Relaxed structures: Al2GaP2As

One point defect at a time was put into Al2GaP2As: Al-on-Ga antisite; Ga-on-As antisite; Ga-on-Al antisite. The perfect cell has 30 atoms. Its lattice was held, and the atoms relaxed.

A neutral Ga-on-As antisite in Al2GaP2As (Imm2), 30-atom cell, spin-polarized, relaxed in PBEsol (VASP):
30
Lattice="-5.8698 -5.8667 2.7636 5.8698 -5.8667 -2.7636 7.8264 0 5.5271" pbc="T T T"
P 3.889 -7.837 -1.348
P 3.889 -3.896 -1.348
Ga 3.914 -5.867 -0.051
Ga 7.855 -5.867 -0.027
Al -0.008 -9.723 0.113
Al -0.008 -2.011 0.113
P 1.97 -9.785 1.417
As -2.027 -5.867 1.352
As 1.938 -5.867 1.377
As 5.881 -5.867 1.407
As 9.862 -5.867 1.387
P 1.97 -1.948 1.417
Al -1.988 -7.853 2.791
Al 1.971 -7.872 2.787
Al 5.886 -7.899 2.782
Al 9.787 -7.878 2.8
Al -1.988 -3.88 2.791
Al 1.971 -3.861 2.787
Al 9.787 -3.855 2.8
Al 5.886 -3.834 2.782
P 3.932 -7.851 4.114
P -0.004 -7.831 4.094
P -0.004 -3.902 4.094
P 3.932 -3.882 4.114
P 7.827 -7.857 4.154
P 7.827 -3.877 4.154
Ga 0.073 -5.867 5.377
Ga 3.829 -5.867 5.369
Ga 7.795 -5.867 5.444
Ga 1.965 -5.867 6.957

A neutral Ga-on-Al antisite in Al2GaP2As (Imm2), 30-atom cell, relaxed in PBEsol (VASP):
30
Lattice="-5.8698 -5.8667 2.7636 5.8698 -5.8667 -2.7636 7.8264 0 5.5271" pbc="T T T"
P 3.914 -7.828 -1.384
P 3.911 -3.907 -1.383
Ga 3.913 -5.869 -0.063
Ga 7.827 -5.864 -0.065
Al -0.001 -9.725 0.035
Al 0.002 -2.008 0.032
P 1.956 -9.769 1.382
As -1.96 -5.868 1.384
As 1.957 -5.867 1.385
As 5.87 -5.866 1.383
As 9.784 -5.868 1.383
P 1.959 -1.96 1.38
Al -1.953 -7.875 2.796
Ga 1.956 -7.873 2.793
Al 5.866 -7.874 2.795
Al 9.781 -7.874 2.797
Al -1.957 -3.859 2.797
Al 1.957 -3.858 2.799
Al 5.873 -3.858 2.795
Al 9.781 -3.859 2.794
P 0.006 -7.826 4.142
P 3.907 -7.827 4.141
P 7.823 -7.828 4.145
P -0.001 -3.906 4.144
P 3.915 -3.905 4.144
P 7.828 -3.908 4.145
Ga 0.002 -5.868 5.463
Ga 3.911 -5.868 5.46
Ga 7.825 -5.869 5.466
As 1.958 -5.866 6.913
